Relaxed structures: FeZrF6

One point defect at a time was put into FeZrF6: F vacancy; Fe vacancy; Zr vacancy. The perfect cell has 32 atoms. Its lattice was held, and the atoms relaxed.

FeZrF6 (Fm-3m), spin-polarized, relaxed in r2SCAN+rVV10:
{"group": "Fm-3m", "cell": {"a": 8.088}, "sites": [["F", "24e", 0, 0, 0.2508], ["Fe", "4a", 0, 0, 0], ["Zr", "4b", 0, 0, 0.5]]}

A neutral F vacancy in FeZrF6 (Fm-3m), 32-atom cell, spin-polarized, relaxed in r2SCAN:
{"group": "P4mm", "cell": {"a": 8.109, "c": 8.109}, "sites": [["F", "1a", 0, 0, 0.2556], ["F", "1a", 0, 0, 0.7472], ["F", "1b", 0.5, 0.5, 0.254], ["F", "2c", 0, 0.5, 0.2486], ["F", "2c", 0, 0.5, 0.7535], ["F", "4e", 0, 0.2504, 0.5003], ["F", "4e", 0, 0.2514, 0.0031], ["F", "4f", 0.2493, 0.5, 0.987], ["F", "4f", 0.2552, 0.5, 0.5162], ["Fe", "1a", 0, 0, 0.0015], ["Fe", "1b", 0.5, 0.5, 0.9608], ["Fe", "2c", 0, 0.5, 0.503], ["Zr", "1a", 0, 0, 0.5012], ["Zr", "1b", 0.5, 0.5, 0.4941], ["Zr", "2c", 0, 0.5, 0.0003]]}

A neutral F vacancy in FeZrF6 (Fm-3m), 32-atom cell, spin-polarized, relaxed in PBEsol:
{"group": "P4mm", "cell": {"a": 8.09, "c": 8.09}, "sites": [["F", "1a", 0, 0, 0.253], ["F", "1a", 0, 0, 0.7474], ["F", "1b", 0.5, 0.5, 0.2553], ["F", "2c", 0, 0.5, 0.2484], ["F", "2c", 0, 0.5, 0.7531], ["F", "4e", 0, 0.2498, 0.4993], ["F", "4e", 0, 0.2517, 0.0025], ["F", "4f", 0.2512, 0.5, 0.9843], ["F", "4f", 0.256, 0.5, 0.5206], ["Fe", "1a", 0, 0, 0.0001], ["Fe", "1b", 0.5, 0.5, 0.9674], ["Fe", "2c", 0, 0.5, 0.5031], ["Zr", "1a", 0, 0, 0.5], ["Zr", "1b", 0.5, 0.5, 0.4931], ["Zr", "2c", 0, 0.5, 0.9998]]}

A neutral F vacancy in FeZrF6 (Fm-3m), 32-atom cell, spin-polarized, relaxed in r2SCAN+rVV10:
{"group": "P4mm", "cell": {"a": 8.088, "c": 8.088}, "sites": [["F", "1a", 0, 0, 0.2554], ["F", "1a", 0, 0, 0.7479], ["F", "1b", 0.5, 0.5, 0.2532], ["F", "2c", 0, 0.5, 0.249], ["F", "2c", 0, 0.5, 0.7533], ["F", "4e", 0, 0.2506, 0.5005], ["F", "4e", 0, 0.251, 0.0032], ["F", "4f", 0.2496, 0.5, 0.9871], ["F", "4f", 0.2548, 0.5, 0.5159], ["Fe", "1a", 0, 0, 0.0018], ["Fe", "1b", 0.5, 0.5, 0.9592], ["Fe", "2c", 0, 0.5, 0.503], ["Zr", "1a", 0, 0, 0.5015], ["Zr", "1b", 0.5, 0.5, 0.4943], ["Zr", "2c", 0, 0.5, 0.0005]]}

A neutral Fe vacancy in FeZrF6 (Fm-3m), 32-atom cell, spin-polarized, relaxed in r2SCAN:
{"group": "Pm-3m", "cell": {"a": 8.109}, "sites": [["F", "6e", 0, 0, 0.2643], ["F", "6f", 0.251, 0.5, 0.5], ["F", "12h", 0, 0.259, 0.5], ["Fe", "3c", 0, 0.5, 0.5], ["Zr", "1b", 0.5, 0.5, 0.5], ["Zr", "3d", 0, 0, 0.5]]}

A neutral Fe vacancy in FeZrF6 (Fm-3m), 32-atom cell, spin-polarized, relaxed in PBEsol:
{"group": "Pm-3m", "cell": {"a": 8.09}, "sites": [["F", "6e", 0, 0, 0.2643], ["F", "6f", 0.2513, 0.5, 0.5], ["F", "12h", 0, 0.2588, 0.5], ["Fe", "3c", 0, 0.5, 0.5], ["Zr", "1b", 0.5, 0.5, 0.5], ["Zr", "3d", 0, 0, 0.5]]}

A neutral Fe vacancy in FeZrF6 (Fm-3m), 32-atom cell, spin-polarized, relaxed in r2SCAN+rVV10:
{"group": "Pm-3m", "cell": {"a": 8.088}, "sites": [["F", "6e", 0, 0, 0.2636], ["F", "6f", 0.2507, 0.5, 0.5], ["F", "12h", 0, 0.259, 0.5], ["Fe", "3c", 0, 0.5, 0.5], ["Zr", "1b", 0.5, 0.5, 0.5], ["Zr", "3d", 0, 0, 0.5]]}

A neutral Zr vacancy in FeZrF6 (Fm-3m), 32-atom cell, spin-polarized, relaxed in r2SCAN:
{"group": "Pm-3m", "cell": {"a": 8.109}, "sites": [["F", "6e", 0, 0, 0.2441], ["F", "6f", 0.2173, 0.5, 0.5], ["F", "12h", 0, 0.2454, 0.5], ["Fe", "1a", 0, 0, 0], ["Fe", "3c", 0, 0.5, 0.5], ["Zr", "3d", 0, 0, 0.5]]}

A neutral Zr vacancy in FeZrF6 (Fm-3m), 32-atom cell, spin-polarized, relaxed in PBEsol:
{"group": "Pm-3m", "cell": {"a": 8.09}, "sites": [["F", "6e", 0, 0, 0.2475], ["F", "6f", 0.2162, 0.5, 0.5], ["F", "12h", 0, 0.2465, 0.5], ["Fe", "1a", 0, 0, 0], ["Fe", "3c", 0, 0.5, 0.5], ["Zr", "3d", 0, 0, 0.5]]}

A neutral Zr vacancy in FeZrF6 (Fm-3m), 32-atom cell, spin-polarized, relaxed in r2SCAN+rVV10:
{"group": "Pm-3m", "cell": {"a": 8.088}, "sites": [["F", "6e", 0, 0, 0.2441], ["F", "6f", 0.218, 0.5, 0.5], ["F", "12h", 0, 0.2458, 0.5], ["Fe", "1a", 0, 0, 0], ["Fe", "3c", 0, 0.5, 0.5], ["Zr", "3d", 0, 0, 0.5]]}
